Relaxed structures: IrRh6In

A uniaxial stress strained IrRh6In along [001]. Positive strain is tensile. The atoms and the rest of the lattice relaxed, so that the only stress is the imposed one.

IrRh6In (P4/mmm), -1.5% uniaxial strain along [001], relaxed in r2SCAN (VASP):
{"group": "P4/mmm", "cell": {"a": 3.877, "c": 7.687}, "sites": [["In", "1d", 0.5, 0.5, 0.5], ["Ir", "1c", 0.5, 0.5, 0], ["Rh", "1a", 0, 0, 0], ["Rh", "1b", 0, 0, 0.5], ["Rh", "4i", 0, 0.5, 0.2379]]}

IrRh6In (P4/mmm), -1.5% uniaxial strain along [001], relaxed in PBEsol (VASP):
{"group": "P4/mmm", "cell": {"a": 3.851, "c": 7.638}, "sites": [["In", "1d", 0.5, 0.5, 0.5], ["Ir", "1c", 0.5, 0.5, 0], ["Rh", "1a", 0, 0, 0], ["Rh", "1b", 0, 0, 0.5], ["Rh", "4i", 0, 0.5, 0.2379]]}

IrRh6In (P4/mmm), -1.5% uniaxial strain along [001], relaxed in r2SCAN+SOC (our DFT code):
{"group": "P4/mmm", "cell": {"a": 3.872, "c": 7.677}, "sites": [["In", "1d", 0.5, 0.5, 0.5], ["Ir", "1c", 0.5, 0.5, 0], ["Rh", "1a", 0, 0, 0], ["Rh", "1b", 0, 0, 0.5], ["Rh", "4i", 0, 0.5, 0.238]]}

IrRh6In (P4/mmm), +1.5% uniaxial strain along [001], relaxed in r2SCAN (VASP):
{"group": "P4/mmm", "cell": {"a": 3.84, "c": 7.921}, "sites": [["In", "1d", 0.5, 0.5, 0.5], ["Ir", "1c", 0.5, 0.5, 0], ["Rh", "1a", 0, 0, 0], ["Rh", "1b", 0, 0, 0.5], ["Rh", "4i", 0, 0.5, 0.2361]]}

IrRh6In (P4/mmm), +1.5% uniaxial strain along [001], relaxed in PBEsol (VASP):
{"group": "P4/mmm", "cell": {"a": 3.815, "c": 7.871}, "sites": [["In", "1d", 0.5, 0.5, 0.5], ["Ir", "1c", 0.5, 0.5, 0], ["Rh", "1a", 0, 0, 0], ["Rh", "1b", 0, 0, 0.5], ["Rh", "4i", 0, 0.5, 0.2361]]}

IrRh6In (P4/mmm), +1.5% uniaxial strain along [001], relaxed in r2SCAN+SOC (our DFT code):
{"group": "P4/mmm", "cell": {"a": 3.836, "c": 7.911}, "sites": [["In", "1d", 0.5, 0.5, 0.5], ["Ir", "1c", 0.5, 0.5, 0], ["Rh", "1a", 0, 0, 0], ["Rh", "1b", 0, 0, 0.5], ["Rh", "4i", 0, 0.5, 0.2362]]}

IrRh6In (P4/mmm), +3% uniaxial strain along [001], relaxed in r2SCAN (VASP):
{"group": "P4/mmm", "cell": {"a": 3.824, "c": 8.038}, "sites": [["In", "1d", 0.5, 0.5, 0.5], ["Ir", "1c", 0.5, 0.5, 0], ["Rh", "1a", 0, 0, 0], ["Rh", "1b", 0, 0, 0.5], ["Rh", "4i", 0, 0.5, 0.2352]]}

IrRh6In (P4/mmm), +3% uniaxial strain along [001], relaxed in PBEsol (VASP):
{"group": "P4/mmm", "cell": {"a": 3.799, "c": 7.987}, "sites": [["In", "1d", 0.5, 0.5, 0.5], ["Ir", "1c", 0.5, 0.5, 0], ["Rh", "1a", 0, 0, 0], ["Rh", "1b", 0, 0, 0.5], ["Rh", "4i", 0, 0.5, 0.2351]]}

IrRh6In (P4/mmm), +3% uniaxial strain along [001], relaxed in r2SCAN+SOC (our DFT code):
{"group": "P4/mmm", "cell": {"a": 3.82, "c": 8.028}, "sites": [["In", "1d", 0.5, 0.5, 0.5], ["Ir", "1c", 0.5, 0.5, 0], ["Rh", "1a", 0, 0, 0], ["Rh", "1b", 0, 0, 0.5], ["Rh", "4i", 0, 0.5, 0.2352]]}

IrRh6In (P4/mmm), +3% uniaxial strain along [001], other dimensions held, relaxed in r2SCAN (VASP):
{"group": "P4/mmm", "cell": {"a": 3.858, "c": 8.038}, "sites": [["In", "1d", 0.5, 0.5, 0.5], ["Ir", "1c", 0.5, 0.5, 0], ["Rh", "1a", 0, 0, 0], ["Rh", "1b", 0, 0, 0.5], ["Rh", "4i", 0, 0.5, 0.2346]]}

IrRh6In (P4/mmm), +3% uniaxial strain along [001], other dimensions held, relaxed in PBEsol (VASP):
{"group": "P4/mmm", "cell": {"a": 3.833, "c": 7.987}, "sites": [["In", "1d", 0.5, 0.5, 0.5], ["Ir", "1c", 0.5, 0.5, 0], ["Rh", "1a", 0, 0, 0], ["Rh", "1b", 0, 0, 0.5], ["Rh", "4i", 0, 0.5, 0.2345]]}

IrRh6In (P4/mmm), +3% uniaxial strain along [001], other dimensions held, relaxed in r2SCAN+SOC (our DFT code):
{"group": "P4/mmm", "cell": {"a": 3.853, "c": 8.028}, "sites": [["In", "1d", 0.5, 0.5, 0.5], ["Ir", "1c", 0.5, 0.5, 0], ["Rh", "1a", 0, 0, 0], ["Rh", "1b", 0, 0, 0.5], ["Rh", "4i", 0, 0.5, 0.2347]]}
